Relaxed structures: CoNiGeSi

Films of CoNiGeSi with (010) faces were cut to different thicknesses. Each has the bulk's composition, and bare surfaces. Indices refer to the conventional cell of the ordered crystal (Pmn21). The in-plane lattice was held at the bulk's, and all atoms relaxed.

CoNiGeSi (Pmn21), relaxed in PBEsol (Quantum ESPRESSO):
{"group": "Pmn2_1", "cell": {"a": 3.217, "b": 5.245, "c": 5.786}, "sites": [["Co", "2a", 0, 0.7648, 0.8077], ["Ge", "2a", 0, 0.4354, 0.0762], ["Ni", "2a", 0, 0.2474, 0.6924], ["Si", "2a", 0, 0.9408, 0.4237]]}

The (010) surface of CoNiGeSi (Pmn21), 5.3 Å film, relaxed in PBEsol (Quantum ESPRESSO):
8
Lattice="5.7856 0 0 0 3.2173 0 0 0 17.5977" pbc="T T F"
Ge 2.456 1.609 6.521
Ni 4.671 1.609 7.494
Co 1.095 0 7.618
Si 3.349 0 8.436
Si 0.456 1.609 9.162
Co 3.988 1.609 9.98
Ni 1.778 0 10.103
Ge 5.349 0 11.077

The (010) surface of CoNiGeSi (Pmn21), 10.5 Å film, relaxed in PBEsol (Quantum ESPRESSO):
16
Lattice="5.7856 0 0 0 3.2173 0 0 0 22.8706" pbc="T T F"
Ge 2.456 1.609 6.557
Ni 4.657 1.609 7.503
Co 1.074 0 7.613
Si 3.347 0 8.434
Si 0.44 1.609 9.114
Co 4.008 1.609 10.038
Ni 1.802 0 10.098
Ge 5.359 0 11.088
Ge 2.466 1.609 11.783
Co 1.115 0 12.833
Ni 4.695 1.609 12.772
Si 3.333 0 13.756
Si 0.454 1.609 14.436
Co 3.967 1.609 15.257
Ni 1.764 0 15.367
Ge 5.349 0 16.313

The (010) surface of CoNiGeSi (Pmn21), 15.8 Å film, relaxed in PBEsol (Quantum ESPRESSO):
24
Lattice="5.7856 0 0 0 3.2173 0 0 0 28.1436" pbc="T T F"
Ge 2.446 1.609 6.588
Ni 4.649 1.609 7.527
Co 1.06 0 7.627
Si 3.345 0 8.454
Si 0.44 1.609 9.125
Ni 1.798 0 10.115
Co 4.01 1.609 10.065
Ge 5.361 0 11.102
Ge 2.458 1.609 11.787
Co 1.121 0 12.848
Ni 4.683 1.609 12.773
Si 3.341 0 13.754
Si 0.448 1.609 14.389
Co 4.014 1.609 15.295
Ni 1.791 0 15.371
Ge 5.351 0 16.357
Ge 2.468 1.609 17.042
Ni 4.691 1.609 18.029
Co 1.117 0 18.079
Si 3.333 0 19.019
Si 0.452 1.609 19.689
Co 3.953 1.609 20.516
Ni 1.757 0 20.617
Ge 5.339 0 21.556
